Relaxed structures: Nb2Fe3Co

In Nb2Fe3Co, one Fe atom in 12 was replaced by Ni or Ru. All runs used one cell of 24 atoms, in which the atoms and the lattice relaxed.

Nb2Fe3Co (R-3m), spin-polarized, relaxed in PBEsol:
{"group": "R-3m", "cell": {"a": 4.684, "c": 11.756}, "sites": [["Co", "3a", 0, 0, 0], ["Fe", "9d", 0, 0.5, 0.5], ["Nb", "6c", 0, 0, 0.3765]]}

Ni substituting for Fe in Nb2Fe3Co (R-3m), 1 in 12, spin-polarized, relaxed in PBEsol:
{"group": "C2/m", "cell": {"a": 9.527, "b": 9.37, "c": 6.689, "beta": 90.79}, "sites": [["Co", "4h", 0, 0.2497, 0.5], ["Co", "4i", 0.2499, 0.5, 0.0001], ["Fe", "2b", 0, 0.5, 0], ["Fe", "4f", 0.25, 0.25, 0.5], ["Fe", "8j", 0.1249, 0.3748, 0.2496], ["Fe", "8j", 0.1275, 0.1251, 0.2528], ["Nb", "4i", 0.1254, 0.5, 0.6234], ["Nb", "4i", 0.1256, 0, 0.6249], ["Nb", "8j", 0.1238, 0.2494, 0.8774], ["Ni", "2a", 0, 0, 0]]}

Ni substituting for Fe in Nb2Fe3Co (R-3m), 1 in 12, spin-polarized, relaxed in HSE06 (doubtful):
{"group": "C2/m", "cell": {"a": 9.778, "b": 10.06, "c": 6.936, "beta": 91.83}, "sites": [["Co", "4h", 0, 0.2483, 0.5], ["Co", "4i", 0.2488, 0.5, 0.9955], ["Fe", "2b", 0, 0.5, 0], ["Fe", "4f", 0.25, 0.25, 0.5], ["Fe", "8j", 0.1237, 0.3745, 0.7498], ["Fe", "8j", 0.1241, 0.1236, 0.7532], ["Nb", "4i", 0.1262, 0, 0.3724], ["Nb", "4i", 0.1267, 0.5, 0.374], ["Nb", "8j", 0.1249, 0.2504, 0.1254], ["Ni", "2a", 0, 0, 0]]}

Ru substituting for Fe in Nb2Fe3Co (R-3m), 1 in 12, spin-polarized, relaxed in PBEsol:
{"group": "C2/m", "cell": {"a": 9.599, "b": 9.396, "c": 6.705, "beta": 90.89}, "sites": [["Co", "4h", 0, 0.2495, 0.5], ["Co", "4i", 0.2458, 0.5, 0.9986], ["Fe", "2b", 0, 0.5, 0], ["Fe", "4f", 0.25, 0.25, 0.5], ["Fe", "8j", 0.1247, 0.3751, 0.2502], ["Fe", "8j", 0.1293, 0.1264, 0.2552], ["Nb", "4i", 0.1253, 0.5, 0.621], ["Nb", "4i", 0.1269, 0, 0.6222], ["Nb", "8j", 0.1244, 0.2528, 0.8753], ["Ru", "2a", 0, 0, 0]]}

Ru substituting for Fe in Nb2Fe3Co (R-3m), 1 in 12, spin-polarized, relaxed in HSE06 (doubtful):
{"group": "C2/m", "cell": {"a": 9.826, "b": 10.043, "c": 6.972, "beta": 92.57}, "sites": [["Co", "4h", 0, 0.2486, 0.5], ["Co", "4i", 0.2451, 0.5, 0.001], ["Fe", "2b", 0, 0.5, 0], ["Fe", "4f", 0.25, 0.25, 0.5], ["Fe", "8j", 0.1245, 0.3745, 0.7496], ["Fe", "8j", 0.128, 0.1251, 0.7477], ["Nb", "4i", 0.1231, 0, 0.3679], ["Nb", "4i", 0.1244, 0.5, 0.375], ["Nb", "8j", 0.1232, 0.2484, 0.1229], ["Ru", "2a", 0, 0, 0]]}
